Crystal record: Ta3MoC4 (Pmmm)

This crystal was built from Ta3TiC4 (Pmmm; itself made from TaC by substitution) by replacing Ti by Mo.

The DFT code relaxed the cell in r2SCAN, with the DFT code's soft PAW datasets, plane waves to 500 eV, Gaussian smearing of 0.1 eV. A copy was also relaxed with the hybrid HSE06 and PBEsol.

Computing times, on virtual CPUs of a shared AMD EPYC server
Method | k-points | One run
r2SCAN | 11×8×6 | 48 s on 1 CPU
PBEsol | 11×8×6 | 32 s on 1 CPU
r2SCAN+SOC | 11×8×6 | 2 min on 1 CPU
HSE06 | 9×7×5 | 40 s on 4 CPUs
PBEsol+DMFT (w2dynamics) | 12×8×6 | not given
One run is the wall time to compute the 8-atom cell from scratch, at fixed geometry with those k-points, plus any analysis of its bands, orbitals and charges, which differs between methods. DMFT's k-points and times are for primitive cells, which can have fewer atoms, and one run covers its bands and all the iterations of its loop.

A machine-learned potential finds that this structure, once disturbed, distorts and gains at least 8 meV per atom. The formation energy's elemental references include diamond-cubic C. HSE06 tends to make a metal's bands too wide and its moments too large, so a GGA is often nearer to measurement. The density of states is a broadened average over interpolated bands, and can be 20% or more from the value at the Fermi level itself.

The crystal is orthorhombic (Pmmm). Its primitive cell in JSON:
{"lattice_angstrom": [[3.1362, 0.0, 0.0], [0.0, 4.4499, 0.0], [0.0, 0.0, 6.2703]], "species": ["C", "C", "C", "C", "Mo", "Ta", "Ta", "Ta"], "fractional": [[0.0, 0.5, 0.0], [0.5, 0.0, 0.2475], [0.0, 0.5, 0.5], [0.5, 0.0, 0.7525], [0.0, 0.0, 0.5], [0.0, 0.0, 0.0], [0.5, 0.5, 0.2555], [0.5, 0.5, 0.7445]]}

Method | Formation energy (eV/atom) | Volume per atom (Å³) | Bulk modulus (GPa) | Density of states at E_F (states/eV per atom)
r2SCAN | −0.530 | 10.94 | n/a | 0.38
HSE06 | −0.512 | 10.80 | 354 | 0.32
PBEsol | −0.490 | 10.76 | 346 | 0.39

It has no band gap in r2SCAN, and the states at the Fermi level are mainly Ta d and Mo d. It has none in HSE06 either. Dynamical mean-field theory (PBEsol+DMFT in w2dynamics; U = 3.2 eV and J = 0.53 eV on Mo d) describes the paramagnet at 600 K. Such results depend on U and J. The paramagnet is a Fermi liquid. It has a mass enhancement of 1.1 and no large unscreened d moment.

At 0 K, PBEsol finds no imaginary vibration at the zone centre, though the machine-learned potential PET-MAD-S 1.6 finds it unstable, with imaginary vibration at the zone centre (down to 129i cm⁻¹).